Relaxed structures: AgIn2Sn

In AgIn2Sn, every In atom was replaced by Cu, Pd or Sb. Each began in the structure of AgIn2Sn, and the atoms and the lattice relaxed within its symmetry.

AgIn2Sn (P4mm), relaxed in PBEsol (our DFT code):
{"group": "P4mm", "cell": {"a": 3.239, "c": 8.809}, "sites": [["Ag", "1a", 0, 0, 0.5034], ["In", "1a", 0, 0, 0.9955], ["In", "1b", 0.5, 0.5, 0.7187], ["Sn", "1b", 0.5, 0.5, 0.2823]]}

AgIn2Sn (P4mm), relaxed in HSE06 (our DFT code):
{"group": "P4mm", "cell": {"a": 3.299, "c": 8.876}, "sites": [["Ag", "1a", 0, 0, 0.5047], ["In", "1a", 0, 0, 0.9899], ["In", "1b", 0.5, 0.5, 0.7218], ["Sn", "1b", 0.5, 0.5, 0.2836]]}

AgCu2Sn (P4mm), unstable to distortion according to a learned potential, relaxed in PBEsol (our DFT code):
{"group": "P4mm", "cell": {"a": 3.132, "c": 6.449}, "sites": [["Ag", "1a", 0, 0, 0.5419], ["Cu", "1a", 0, 0, 0.9571], ["Cu", "1b", 0.5, 0.5, 0.7796], ["Sn", "1b", 0.5, 0.5, 0.2214]]}

AgCu2Sn (P4mm), unstable to distortion according to a learned potential, relaxed in r2SCAN-L (VASP):
{"group": "P4mm", "cell": {"a": 3.154, "c": 6.685}, "sites": [["Ag", "1a", 0, 0, 0.5467], ["Cu", "1a", 0, 0, 0.9551], ["Cu", "1b", 0.5, 0.5, 0.7823], ["Sn", "1b", 0.5, 0.5, 0.2159]]}

AgCu2Sn (P4mm), unstable to distortion according to a learned potential, relaxed in HSE06 (our DFT code):
{"group": "P4mm", "cell": {"a": 3.16, "c": 6.63}, "sites": [["Ag", "1a", 0, 0, 0.5417], ["Cu", "1a", 0, 0, 0.9574], ["Cu", "1b", 0.5, 0.5, 0.7796], ["Sn", "1b", 0.5, 0.5, 0.2213]]}

AgPd2Sn (P4mm), unstable to distortion according to a learned potential, relaxed in PBEsol (our DFT code):
{"group": "P4mm", "cell": {"a": 3.464, "c": 5.635}, "sites": [["Ag", "1a", 0, 0, 0.5182], ["Pd", "1a", 0, 0, 0.0092], ["Pd", "1b", 0.5, 0.5, 0.7417], ["Sn", "1b", 0.5, 0.5, 0.231]]}

AgPd2Sn (P4mm), unstable to distortion according to a learned potential, relaxed in r2SCAN-L (VASP):
{"group": "P4mm", "cell": {"a": 3.544, "c": 5.68}, "sites": [["Ag", "1a", 0, 0, 0.5203], ["Pd", "1a", 0, 0, 0.0124], ["Pd", "1b", 0.5, 0.5, 0.7395], ["Sn", "1b", 0.5, 0.5, 0.2278]]}

AgPd2Sn (P4mm), unstable to distortion according to a learned potential, relaxed in HSE06 (our DFT code):
{"group": "P4mm", "cell": {"a": 3.507, "c": 5.677}, "sites": [["Ag", "1a", 0, 0, 0.5189], ["Pd", "1a", 0, 0, 0.0134], ["Pd", "1b", 0.5, 0.5, 0.7414], ["Sn", "1b", 0.5, 0.5, 0.2263]]}

AgSb2Sn (P4mm), unstable to distortion according to a learned potential, relaxed in PBEsol (our DFT code):
{"group": "P4mm", "cell": {"a": 3.422, "c": 8.1}, "sites": [["Ag", "1a", 0, 0, 0.5001], ["Sb", "1a", 0, 0, 0.0005], ["Sb", "1b", 0.5, 0.5, 0.7243], ["Sn", "1b", 0.5, 0.5, 0.2751]]}

AgSb2Sn (P4mm), unstable to distortion according to a learned potential, relaxed in r2SCAN-L (VASP):
{"group": "P4mm", "cell": {"a": 3.478, "c": 8.272}, "sites": [["Ag", "1a", 0, 0, 0.5004], ["Sb", "1a", 0, 0, 0.0029], ["Sb", "1b", 0.5, 0.5, 0.725], ["Sn", "1b", 0.5, 0.5, 0.2717]]}

AgSb2Sn (P4mm), unstable to distortion according to a learned potential, relaxed in HSE06 (our DFT code):
{"group": "P4mm", "cell": {"a": 3.46, "c": 8.14}, "sites": [["Ag", "1a", 0, 0, 0.5], ["Sb", "1a", 0, 0, 0.0003], ["Sb", "1b", 0.5, 0.5, 0.7297], ["Sn", "1b", 0.5, 0.5, 0.27]]}
